Ba2Pd2Se3S (Pm)

Ba2Pd2Se3S was modelled from BaPdS2 (Cmcm) by replacing 75% of the S by Se in an ordered pattern.

Method
The geometry is from r2SCAN (VASP, 520 eV cutoff) under symmetry constraints. Single-point runs followed with G0W0@r2SCAN (VASP). Values from PBEsol (VASP) follow a separate relaxation.

Computing times, on virtual CPUs of a shared Intel Xeon server
Method | k-points | One run
r2SCAN (VASP) | 4×4×4 | 4 min on 2 CPUs
PBEsol (VASP) | 4×4×4 | 3.4 min on 1 CPU
HSE06 (VASP) | 2×2×3 | 4.1 min on 4 CPUs
ωB97X (VASP) | 2×2×3 | 4.1 min on 4 CPUs
G0W0@r2SCAN (VASP) | 3×3×3 | 15 min on 16 CPUs
evGW0@PBEsol (VASP) | 2×2×2 | 16 min on 16 CPUs
One run is the wall time to compute the 8-atom cell from scratch, at fixed geometry with those k-points, plus any analysis of its bands, orbitals and charges, which differs between methods.

The G0W0@r2SCAN gap is rough, as its basis and k-mesh aren't fully converged. The formation energy's elemental references include the S8 molecule.

Structure
The crystal is monoclinic (Pm). Its primitive cell in fractional coordinates:
a, b, c = 6.577, 6.507, 5.765 Å; α, β, γ = 90°, 90°, 114.7°
Se 0.1401 0.3451 0.75
Se 0.861 0.6569 0.25
Se 0.6691 0.8579 0.75
S 0.3233 0.1388 0.25
Pd 0.0077 0.0031 0.4984
Pd 0.0077 0.0031 0.0016
Ba 0.6386 0.3416 0.75
Ba 0.3525 0.6536 0.25

Properties
Property | Method and value
Band gap (eV) | r2SCAN gives 0.36, G0W0@r2SCAN gives 0.84, PBEsol gives 0.13
Formation energy (eV/atom) | r2SCAN gives −1.384, PBEsol gives −1.204
Volume per atom (Å³) | r2SCAN gives 28.02, PBEsol gives 26.75
Bulk modulus (GPa) | r2SCAN gives 40, PBEsol gives 41

In r2SCAN the gap is nearly direct; the valence edge is mainly Pd d; the conduction edge is mainly Pd d and Se p. The self-consistent evGW0@PBEsol in the program VASP gives a band gap of 0.77 eV. ωB97X typically makes a semiconductor's gap 4.2 eV too wide. The hybrid ωB97X in the program VASP disagrees on the band gap, giving 5.29 eV. The hybrid HSE06 in the program VASP disagrees on the band gap, giving 1.21 eV.

Stability
At 0 K, PBEsol finds no imaginary vibration at the zone centre. Its r2SCAN energy of mixing from BaPdS2 and BaPdSe2 in the Cmcm structure is +5 meV/atom.